Relaxed structures: SrS

In SrS, every S atom was replaced by O, Se or Te. Each began in the structure of SrS, and the atoms and the lattice relaxed within its symmetry.

SrS (Fm-3m), relaxed in r2SCAN+D3(BJ) (VASP):
{"group": "Fm-3m", "cell": {"a": 6.015}, "sites": [["S", "4b", 0, 0, 0.5], ["Sr", "4a", 0, 0, 0]]}

SrSe (Fm-3m), relaxed in r2SCAN+D3(BJ) (VASP):
{"group": "Fm-3m", "cell": {"a": 6.242}, "sites": [["Se", "4b", 0, 0, 0.5], ["Sr", "4a", 0, 0, 0]]}

SrTe (Fm-3m), relaxed in r2SCAN+D3(BJ) (VASP):
{"group": "Fm-3m", "cell": {"a": 6.668}, "sites": [["Sr", "4a", 0, 0, 0], ["Te", "4b", 0, 0, 0.5]]}

SrSe (Fm-3m), held on the lattice of SrS, relaxed in PBEsol (VASP):
{"group": "Fm-3m", "cell": {"a": 5.978}, "sites": [["Se", "4b", 0, 0, 0.5], ["Sr", "4a", 0, 0, 0]]}

SrSe (Fm-3m), held on the lattice of SrS, relaxed in r2SCAN+D3(BJ) (VASP):
{"group": "Fm-3m", "cell": {"a": 6.015}, "sites": [["Se", "4b", 0, 0, 0.5], ["Sr", "4a", 0, 0, 0]]}
